Relaxed structures: TaNbN2

One point defect at a time was put into TaNbN2: N vacancy; Nb vacancy. The perfect cell has 36 atoms. Its lattice was held, and the atoms relaxed.

TaNbN2 (P-3m1), relaxed in r2SCAN (VASP):
{"group": "P-3m1", "cell": {"a": 2.92, "c": 5.868}, "sites": [["N", "2d", "1/3", "2/3", 0.7553], ["Nb", "1b", 0, 0, 0.5], ["Ta", "1a", 0, 0, 0]]}

A neutral N vacancy in TaNbN2 (P-3m1), 36-atom cell, relaxed in r2SCAN (VASP):
{"group": "R3m", "cell": {"a": 8.759, "c": 17.604}, "sites": [["N", "3a", 0, 0, 0.0291], ["N", "3a", 0, 0, 0.6971], ["N", "9b", 0.1094, 0.5547, 0.1933], ["N", "9b", 0.11, 0.555, 0.8594], ["N", "9b", 0.1111, 0.2222, 0.859], ["N", "18c", 0.0041, 0.3359, 0.0293], ["Nb", "9b", 0.2195, 0.4389, 0.943], ["Nb", "9b", 0.2209, 0.1105, 0.6116], ["Nb", "9b", 0.2218, 0.1109, 0.9445], ["Ta", "9b", 0.2207, 0.4414, 0.1127], ["Ta", "9b", 0.2209, 0.1105, 0.1107], ["Ta", "9b", 0.2211, 0.4421, 0.4444]]}

A neutral N vacancy in TaNbN2 (P-3m1), 36-atom cell, relaxed in PBEsol (VASP):
{"group": "R3m", "cell": {"a": 8.701, "c": 17.501}, "sites": [["N", "3a", 0, 0, 0.3626], ["N", "3a", 0, 0, 0.6953], ["N", "9b", 0.1098, 0.5549, 0.8603], ["N", "9b", 0.1103, 0.5552, 0.5266], ["N", "9b", 0.111, 0.5555, 0.1932], ["N", "18c", 0.0038, 0.3357, 0.6954], ["Nb", "9b", 0.2196, 0.4393, 0.6097], ["Nb", "9b", 0.2216, 0.1108, 0.2781], ["Nb", "9b", 0.2222, 0.1111, 0.6112], ["Ta", "9b", 0.2206, 0.4413, 0.7792], ["Ta", "9b", 0.2213, 0.1107, 0.7774], ["Ta", "9b", 0.2215, 0.443, 0.1111]]}

A neutral Nb vacancy in TaNbN2 (P-3m1), 36-atom cell, relaxed in r2SCAN (VASP):
{"group": "R-3m", "cell": {"a": 8.759, "c": 17.604}, "sites": [["N", "18h", 0.1033, 0.5516, 0.7528], ["N", "18h", 0.1103, 0.2205, 0.7543], ["N", "18h", 0.1111, 0.2221, 0.418], ["Nb", "6c", 0, 0, 0.3306], ["Nb", "18f", 0, 0.3326, 0], ["Ta", "3b", 0, 0, 0.5], ["Ta", "6c", 0, 0, 0.1579], ["Ta", "18g", 0, 0.3304, 0.5]]}

A neutral Nb vacancy in TaNbN2 (P-3m1), 36-atom cell, relaxed in PBEsol (VASP):
{"group": "R-3m", "cell": {"a": 8.701, "c": 17.501}, "sites": [["N", "18h", 0.1029, 0.5515, 0.752], ["N", "18h", 0.1103, 0.2206, 0.7528], ["N", "18h", 0.111, 0.2221, 0.4174], ["Nb", "6c", 0, 0, 0.3312], ["Nb", "18f", 0, 0.3318, 0], ["Ta", "3b", 0, 0, 0.5], ["Ta", "6c", 0, 0, 0.1589], ["Ta", "18g", 0, 0.3313, 0.5]]}
